Relaxed structures: SrLaNiO4

In SrLaNiO4, one Ni atom in 5 was replaced by Si or Sn. All runs used one cell of 35 atoms, in which the atoms and the lattice relaxed.

SrLaNiO4 (I4mm), spin-polarized, relaxed in r2SCAN+rVV10:
{"group": "I4mm", "cell": {"a": 3.807, "c": 12.341}, "sites": [["La", "2a", 0, 0, 0.2797], ["Ni", "2a", 0, 0, 0.6358], ["O", "2a", 0, 0, 0.4725], ["O", "2a", 0, 0, 0.8012], ["O", "4b", 0, 0.5, 0.1448], ["Sr", "2a", 0, 0, 0.0002]]}

SrLaNiO4 (I4mm), spin-polarized, relaxed in HSE06:
{"group": "I4mm", "cell": {"a": 3.819, "c": 12.362}, "sites": [["La", "2a", 0, 0, 0.2795], ["Ni", "2a", 0, 0, 0.6366], ["O", "2a", 0, 0, 0.4711], ["O", "2a", 0, 0, 0.8014], ["O", "4b", 0, 0.5, 0.1452], ["Sr", "2a", 0, 0, 0]]}

Si substituting for Ni in SrLaNiO4 (I4mm), 1 in 5, spin-polarized, relaxed in r2SCAN:
{"group": "I4", "cell": {"a": 8.471, "c": 12.523}, "sites": [["La", "2a", 0, 0, 0.9209], ["La", "8c", 0.1006, 0.3002, 0.4195], ["Ni", "8c", 0.1028, 0.3011, 0.0649], ["O", "2a", 0, 0, 0.4015], ["O", "2a", 0, 0, 0.7132], ["O", "4b", 0, 0.5, 0.0544], ["O", "8c", 0.0931, 0.8143, 0.5568], ["O", "8c", 0.1003, 0.8013, 0.0543], ["O", "8c", 0.1018, 0.3007, 0.2298], ["O", "8c", 0.1036, 0.2996, 0.8966], ["Si", "2a", 0, 0, 0.57], ["Sr", "2a", 0, 0, 0.2012], ["Sr", "8c", 0.1024, 0.3052, 0.7005]]}

Si substituting for Ni in SrLaNiO4 (I4mm), 1 in 5, spin-polarized, relaxed in PBEsol (doubtful):
{"group": "I4", "cell": {"a": 8.489, "c": 12.175}, "sites": [["La", "2a", 0, 0, 0.9213], ["La", "8c", 0.1009, 0.3018, 0.4207], ["Ni", "8c", 0.1033, 0.3005, 0.063], ["O", "2a", 0, 0, 0.4042], ["O", "2a", 0, 0, 0.7164], ["O", "4b", 0, 0.5, 0.0542], ["O", "8c", 0.0942, 0.8137, 0.5572], ["O", "8c", 0.0956, 0.7986, 0.0545], ["O", "8c", 0.1014, 0.3007, 0.2274], ["O", "8c", 0.1052, 0.2998, 0.8993], ["Si", "2a", 0, 0, 0.5663], ["Sr", "2a", 0, 0, 0.2004], ["Sr", "8c", 0.1023, 0.3054, 0.6999]]}

Si substituting for Ni in SrLaNiO4 (I4mm), 1 in 5, spin-polarized, relaxed in HSE06:
{"group": "I4", "cell": {"a": 8.438, "c": 12.562}, "sites": [["La", "2a", 0, 0, 0.9209], ["La", "8c", 0.1006, 0.2993, 0.4192], ["Ni", "8c", 0.1028, 0.3013, 0.0645], ["O", "2a", 0, 0, 0.4002], ["O", "2a", 0, 0, 0.7125], ["O", "4b", 0, 0.5, 0.0542], ["O", "8c", 0.0928, 0.8143, 0.556], ["O", "8c", 0.1013, 0.8018, 0.0546], ["O", "8c", 0.1016, 0.3009, 0.2312], ["O", "8c", 0.1032, 0.2981, 0.8961], ["Si", "2a", 0, 0, 0.5705], ["Sr", "2a", 0, 0, 0.202], ["Sr", "8c", 0.1023, 0.3051, 0.7011]]}

Sn substituting for Ni in SrLaNiO4 (I4mm), 1 in 5, spin-polarized, relaxed in r2SCAN:
{"group": "I4", "cell": {"a": 8.612, "c": 12.597}, "sites": [["La", "2a", 0, 0, 0.9216], ["La", "8c", 0.106, 0.3093, 0.4181], ["Ni", "8c", 0.0967, 0.2982, 0.0644], ["O", "2a", 0, 0, 0.398], ["O", "2a", 0, 0, 0.7285], ["O", "4b", 0, 0.5, 0.0536], ["O", "8c", 0.0938, 0.2973, 0.8945], ["O", "8c", 0.0978, 0.3007, 0.2325], ["O", "8c", 0.1005, 0.8029, 0.0557], ["O", "8c", 0.1036, 0.793, 0.5546], ["Sn", "2a", 0, 0, 0.5653], ["Sr", "2a", 0, 0, 0.2018], ["Sr", "8c", 0.1048, 0.3101, 0.7009]]}

Sn substituting for Ni in SrLaNiO4 (I4mm), 1 in 5, spin-polarized, relaxed in PBEsol (doubtful):
{"group": "I4", "cell": {"a": 8.649, "c": 12.226}, "sites": [["La", "2a", 0, 0, 0.6747], ["La", "8c", 0.1056, 0.6907, 0.1804], ["Ni", "8c", 0.0971, 0.7011, 0.538], ["O", "2a", 0, 0, 0.2056], ["O", "2a", 0, 0, 0.8661], ["O", "4b", 0, 0.5, 0.0462], ["O", "8c", 0.0962, 0.7006, 0.7016], ["O", "8c", 0.0969, 0.2011, 0.5444], ["O", "8c", 0.0977, 0.6979, 0.3713], ["O", "8c", 0.1032, 0.2069, 0.0451], ["Sn", "2a", 0, 0, 0.0341], ["Sr", "2a", 0, 0, 0.4008], ["Sr", "8c", 0.1057, 0.6883, 0.8995]]}

Sn substituting for Ni in SrLaNiO4 (I4mm), 1 in 5, spin-polarized, relaxed in r2SCAN+rVV10:
{"group": "I4", "cell": {"a": 8.579, "c": 12.57}, "sites": [["La", "2a", 0, 0, 0.9216], ["La", "8c", 0.1054, 0.3091, 0.4179], ["Ni", "8c", 0.0967, 0.2982, 0.0646], ["O", "2a", 0, 0, 0.3979], ["O", "2a", 0, 0, 0.7289], ["O", "4b", 0, 0.5, 0.054], ["O", "8c", 0.0943, 0.2982, 0.8942], ["O", "8c", 0.0981, 0.3003, 0.2322], ["O", "8c", 0.1004, 0.8028, 0.0556], ["O", "8c", 0.1038, 0.793, 0.5548], ["Sn", "2a", 0, 0, 0.5656], ["Sr", "2a", 0, 0, 0.2018], ["Sr", "8c", 0.105, 0.3099, 0.7009]]}

Sn substituting for Ni in SrLaNiO4 (I4mm), 1 in 5, spin-polarized, relaxed in HSE06:
{"group": "I4", "cell": {"a": 8.57, "c": 12.668}, "sites": [["La", "2a", 0, 0, 0.92], ["La", "8c", 0.1067, 0.3095, 0.4177], ["Ni", "8c", 0.0967, 0.2976, 0.0641], ["O", "2a", 0, 0, 0.3991], ["O", "2a", 0, 0, 0.7263], ["O", "4b", 0, 0.5, 0.0528], ["O", "8c", 0.0921, 0.2935, 0.8932], ["O", "8c", 0.0973, 0.3007, 0.2348], ["O", "8c", 0.0997, 0.8028, 0.0566], ["O", "8c", 0.1049, 0.7928, 0.5532], ["Sn", "2a", 0, 0, 0.5648], ["Sr", "2a", 0, 0, 0.2038], ["Sr", "8c", 0.1042, 0.3103, 0.7017]]}
